Cubic NaSrHgBi from first principles

This crystal was derived from NaSrHgSb (F-43m) by replacing Sb by Bi.

Method
PBEsol: plane-wave DFT (GPAW), gave the structure
HSE06: hybrid DFT (VASP), relaxed for itself
PET-MAD-S 1.6: machine-learned potential, relaxed for itself
r2SCAN: meta-GGA DFT (GPAW), relaxed for itself

Computing times, on virtual CPUs of a shared Intel Xeon server
Method | k-points | One run
PBEsol (GPAW) | 6×6×6 | 46 s on 2 CPUs
r2SCAN (GPAW) | 6×6×6 | 67 s on 2 CPUs
TASK (VASP) | 6×6×6 | not given
r2SCANh (VASP) | 3×3×3 | not given
HSE06 (VASP) | 3×3×3 | not given
PET-MAD-S 1.6 | n/a | under 1 s on 1 CPU
One run is the wall time to compute the 4-atom cell from scratch, at fixed geometry with those k-points, plus any analysis of its bands, orbitals and charges, which differs between methods. Semilocal runs correct the energies, forces and stresses of r2SCANh (VASP) and HSE06 (VASP) for a coarse k-mesh, and a single run's time leaves them out.

Spin-orbit coupling is left out of the properties listed below, though the crystal holds Bi and Hg. The HSE06 k-mesh is coarse, which can put its gap about 0.05 eV off.

Properties
Band gap (eV): PBEsol gives 0.28, HSE06 gives 0.60, r2SCAN gives 0.63
Formation energy (eV/atom): PBEsol gives −0.617, HSE06 gives −0.668, PET-MAD-S 1.6 gives −0.689, r2SCAN gives −0.710
Volume per atom (Å³): PBEsol gives 29.64, HSE06 gives 31.09, PET-MAD-S 1.6 gives 31.27, r2SCAN gives 30.90
Bulk modulus (GPa): PBEsol gives 30, PET-MAD-S 1.6 gives 24, r2SCAN gives 29
Harmonic-mean electron mass (m_e): HSE06 gives 0.171, r2SCAN gives 0.194
Harmonic-mean hole mass (m_e): HSE06 gives 0.25, r2SCAN gives 0.26

The PBEsol gap is so narrow that the bands may be crossed or inverted. TASK in the program VASP disagrees on the band gap, giving 1.36 eV.

Stability
At 0 K, PBEsol finds no imaginary vibration at the zone centre.

Structure
The crystal is cubic (F-43m). Its primitive cell in POSCAR format:
NaSrHgBi
1.0
0 3.8991 3.8991
3.8991 0 3.8991
3.8991 3.8991 0
Na Sr Bi Hg
1 1 1 1
Direct
0 0 0
0.5 0.5 0.5
0.25 0.25 0.25
0.75 0.75 0.75